Relaxed structures: SnSe2

In a sheet of SnSe2, every Sn atom was replaced by Ti, Mo or Pt. Each began in the structure of SnSe2, and the atoms and the in-plane lattice relaxed within its symmetry.

A sheet of SnSe2, relaxed in LAK (VASP):
3
Lattice="3.8946 0 0 -1.9473 3.3728 0 0 0 16.1295" pbc="T T F"
Se 0 0 6.497
Sn 1.947 1.124 8.065
Se 0 2.249 9.633

A sheet of MoSe2, unstable to distortion according to a learned potential, relaxed in r2SCAN (GPAW):
3
Lattice="3.3031 0 0 -1.6516 2.8606 0 0 0 16.0999" pbc="T T F"
Se 0 0 6.358
Mo 1.652 0.954 8.05
Se 0 1.907 9.742
